Relaxed structures: InBiTe2

Films of InBiTe2 with (11-20) faces were cut to different thicknesses. Each has the bulk's composition, and bare surfaces. Indices refer to the conventional cell of the ordered crystal (R3m). The in-plane lattice was held at the bulk's, and all atoms relaxed.

InBiTe2 (R3m), relaxed in HSE06:
{"group": "R3m", "cell": {"a": 4.448, "c": 24.621}, "sites": [["Bi", "3a", 0, 0, 0.0002], ["In", "3a", 0, 0, 0.1746], ["Te", "3a", 0, 0, 0.4041], ["Te", "3a", 0, 0, 0.5892]]}

The (11-20) surface of InBiTe2 (R3m), 6.6 Å film, relaxed in HSE06:
12
Lattice="8.6084 0.0404 0 -2.3318 7.3411 0 0 0 17.3825" pbc="T T F"
In 3.556 2.223 6.402
Te 6.362 0.851 6.484
Te -0.113 6.882 6.55
Bi 7.366 3.501 6.674
Bi 0.237 0.022 8.691
Te 0.909 3.06 8.691
Te 5.39 4.394 8.691
In 2.152 6.217 8.691
Bi 7.366 3.501 10.709
Te -0.113 6.882 10.832
Te 6.362 0.851 10.899
In 3.556 2.223 10.981

The (11-20) surface of InBiTe2 (R3m), 6.6 Å film, relaxed in PBEsol:
12
Lattice="8.3596 0.0006 0 -2.2978 7.2343 0 0 0 17.3825" pbc="T T F"
Te 6.165 0.77 6.561
In 3.448 2.166 6.552
Te -0.094 6.684 6.575
Bi 7.146 3.497 6.741
Bi 0.144 0.035 8.691
Te 1.012 3.023 8.691
Te 5.002 4.342 8.691
In 2.113 6.127 8.691
Bi 7.146 3.497 10.641
Te 6.165 0.77 10.822
In 3.448 2.166 10.83
Te -0.094 6.684 10.807

The (11-20) surface of InBiTe2 (R3m), 6.6 Å film, relaxed in r2SCAN:
12
Lattice="8.6519 0.0477 0 -2.3374 7.3589 0 0 0 17.3825" pbc="T T F"
In 3.583 2.227 6.432
Te 6.386 0.851 6.501
Te -0.084 6.906 6.544
Bi 7.399 3.515 6.667
Bi 0.243 0.022 8.691
Te 0.927 3.084 8.691
Te 5.396 4.426 8.691
In 2.147 6.222 8.691
Bi 7.399 3.515 10.715
Te -0.084 6.906 10.838
Te 6.386 0.851 10.882
In 3.583 2.227 10.95

The (11-20) surface of InBiTe2 (R3m), 8.8 Å film, relaxed in HSE06:
16
Lattice="8.6084 0.0404 0 -2.3318 7.3411 0 0 0 19.5738" pbc="T T F"
In 3.508 2.249 6.351
Te -0.14 6.762 6.488
Te 6.429 0.781 6.595
Bi 7.435 3.603 6.734
In 2.087 6.204 8.535
Bi -2.279 7.319 8.466
Te 1.042 3.06 8.574
Te 5.403 4.421 8.588
Te 6.569 0.751 10.985
In 3.253 2.533 11.039
Te -0.124 6.731 11
Bi -1.113 3.649 11.107
Bi 6.269 7.273 12.84
Te 5.263 4.451 12.979
Te 1.026 3.091 13.086
In 2.342 5.92 13.222

The (11-20) surface of InBiTe2 (R3m), 8.8 Å film, relaxed in PBEsol:
16
Lattice="8.3596 0.0006 0 -2.2978 7.2343 0 0 0 19.5738" pbc="T T F"
In 3.45 2.256 6.491
Te -0.167 6.612 6.492
Te 6.149 0.688 6.598
Bi -1.137 3.577 6.815
Bi 0.026 0.009 8.508
In 2.089 6.101 8.497
Te 1.078 2.993 8.694
Te 5.1 4.27 8.663
Te 6.248 0.653 10.91
Te -0.071 6.61 10.88
In 3.238 2.484 11.077
Bi -1.123 3.626 11.066
Bi -2.285 7.194 12.759
Te 5 4.305 12.976
Te 0.982 2.995 13.081
In 2.301 5.873 13.083

The (11-20) surface of InBiTe2 (R3m), 8.8 Å film, relaxed in r2SCAN:
16
Lattice="8.6519 0.0477 0 -2.3374 7.3589 0 0 0 19.5738" pbc="T T F"
In 3.529 2.245 6.366
Te -0.115 6.785 6.484
Te 6.432 0.788 6.618
Bi 7.48 3.615 6.723
In 2.067 6.219 8.546
Bi -2.284 7.342 8.475
Te 1.079 3.078 8.572
Te 5.444 4.439 8.592
Te 6.612 0.759 10.981
In 3.236 2.54 11.028
Te -0.09 6.758 11.001
Bi -1.115 3.662 11.099
Bi 6.311 7.294 12.851
Te 5.263 4.467 12.956
Te 1.054 3.106 13.09
In 2.36 5.924 13.208

The (11-20) surface of InBiTe2 (R3m), 11.0 Å film, relaxed in HSE06:
20
Lattice="8.6084 0.0404 0 -2.3318 7.3411 0 0 0 21.765" pbc="T T F"
In 3.539 2.162 6.266
Te 6.437 0.795 6.501
Te -0.117 6.777 6.554
Bi 7.388 3.555 6.729
Bi 0.076 0.032 8.557
Te 0.976 3.035 8.627
Te 5.358 4.406 8.646
In 2.151 6.206 8.616
Te 6.45 0.856 10.883
In 3.508 2.36 10.883
Bi 7.425 3.641 10.883
Te -0.153 6.87 10.883
Te 0.976 3.035 13.138
Te 5.358 4.406 13.119
In 2.151 6.206 13.149
Bi 0.076 0.032 13.208
Bi 7.388 3.555 15.036
Te -0.117 6.777 15.211
Te 6.437 0.795 15.264
In 3.539 2.162 15.499

The (11-20) surface of InBiTe2 (R3m), 11.0 Å film, relaxed in PBEsol:
20
Lattice="8.3596 0.0006 0 -2.2978 7.2343 0 0 0 21.765" pbc="T T F"
In 3.438 2.168 6.474
Te 6.178 0.709 6.568
Te -0.134 6.622 6.589
Bi 7.181 3.525 6.795
Bi 0.043 0.036 8.616
In 2.134 6.115 8.622
Te 1.03 2.992 8.703
Te 5.049 4.283 8.693
Te 6.199 0.737 10.883
In 3.407 2.331 10.883
Bi 7.204 3.594 10.883
Te -0.099 6.705 10.883
Bi 0.043 0.036 13.149
Te 1.03 2.992 13.062
Te 5.049 4.283 13.072
In 2.134 6.115 13.143
Bi 7.181 3.525 14.97
Te 6.178 0.709 15.197
Te -0.134 6.622 15.176
In 3.438 2.168 15.291

The (11-20) surface of InBiTe2 (R3m), 11.0 Å film, relaxed in r2SCAN:
20
Lattice="8.6519 0.0477 0 -2.3374 7.3589 0 0 0 21.765" pbc="T T F"
In 3.563 2.167 6.289
Te 6.452 0.806 6.513
Te -0.095 6.803 6.544
Bi 7.433 3.576 6.721
Bi 0.069 0.033 8.558
Te 1.004 3.052 8.626
Te 5.38 4.428 8.643
In 2.137 6.208 8.612
Te 6.49 0.853 10.883
In 3.517 2.359 10.883
Bi 7.47 3.658 10.883
Te -0.114 6.888 10.883
Te 1.004 3.052 13.139
Te 5.38 4.428 13.122
Bi 0.069 0.033 13.207
In 2.137 6.208 13.153
Bi 7.433 3.576 15.044
Te -0.095 6.803 15.221
Te 6.452 0.806 15.252
In 3.563 2.167 15.476

The (11-20) surface of InBiTe2 (R3m), 13.1 Å film, relaxed in HSE06:
24
Lattice="8.6084 0.0404 0 -2.3318 7.3411 0 0 0 23.9563" pbc="T T F"
In 3.51 2.185 6.266
Te 6.441 0.761 6.516
Te -0.142 6.739 6.459
Bi 7.428 3.553 6.707
In 2.127 6.162 8.493
Bi -2.262 7.328 8.455
Te 1.032 3.011 8.555
Te 5.388 4.388 8.576
Te 6.514 0.813 10.936
Te -0.135 6.79 10.897
In 3.37 2.482 10.96
Bi 7.428 3.736 11
Bi 8.593 0.065 12.956
Te 5.348 4.483 13.02
In 2.204 6.153 12.996
Te 1.031 3.12 13.059
Te 6.554 0.718 15.381
Te -0.134 6.682 15.402
In 3.292 2.491 15.463
Bi -1.096 3.657 15.501
Bi 6.262 7.223 17.249
Te 5.275 4.431 17.44
Te 1.024 3.069 17.498
In 2.344 5.856 17.691

The (11-20) surface of InBiTe2 (R3m), 13.1 Å film, relaxed in PBEsol:
24
Lattice="8.3596 0.0006 0 -2.2978 7.2343 0 0 0 23.9563" pbc="T T F"
In 3.426 2.191 6.465
Te -0.166 6.601 6.514
Te 6.163 0.69 6.575
Bi 7.202 3.532 6.828
In 2.115 6.087 8.522
Bi 0.039 0.007 8.55
Te 1.056 2.971 8.714
Te 5.063 4.268 8.673
Te 6.212 0.696 10.9
Te -0.107 6.654 10.88
In 3.382 2.413 10.981
Bi -1.144 3.649 11.001
Bi 0.005 0.032 12.955
In 2.233 6.031 12.976
Te 1.042 3.037 13.076
Te 5.063 4.313 13.056
Te -0.093 6.588 15.242
Te 6.212 0.651 15.283
In 3.264 2.47 15.434
Bi -1.11 3.624 15.406
Bi 6.053 7.149 17.129
Te 0.983 2.984 17.442
Te 5.014 4.307 17.381
In 2.277 5.808 17.491

The (11-20) surface of InBiTe2 (R3m), 13.1 Å film, relaxed in r2SCAN:
24
Lattice="8.6519 0.0477 0 -2.3374 7.3589 0 0 0 23.9563" pbc="T T F"
In 3.532 2.186 6.279
Te -0.12 6.767 6.449
Te 6.452 0.774 6.535
Bi 7.473 3.577 6.697
Te 1.07 3.033 8.547
In 2.115 6.174 8.491
Bi -2.271 7.353 8.46
Te 5.425 4.413 8.58
Te 6.554 0.811 10.933
In 3.336 2.472 10.939
Te -0.093 6.814 10.896
Bi 7.47 3.736 10.99
Bi 8.639 0.057 12.966
Te 5.385 4.491 13.023
In 2.167 6.151 13.017
Te 1.076 3.134 13.06
Te 6.593 0.734 15.377
Te -0.099 6.713 15.409
In 3.284 2.495 15.466
Bi -1.103 3.673 15.496
Bi 6.305 7.257 17.259
Te 5.283 4.454 17.421
Te 1.049 3.088 17.508
In 2.363 5.865 17.678
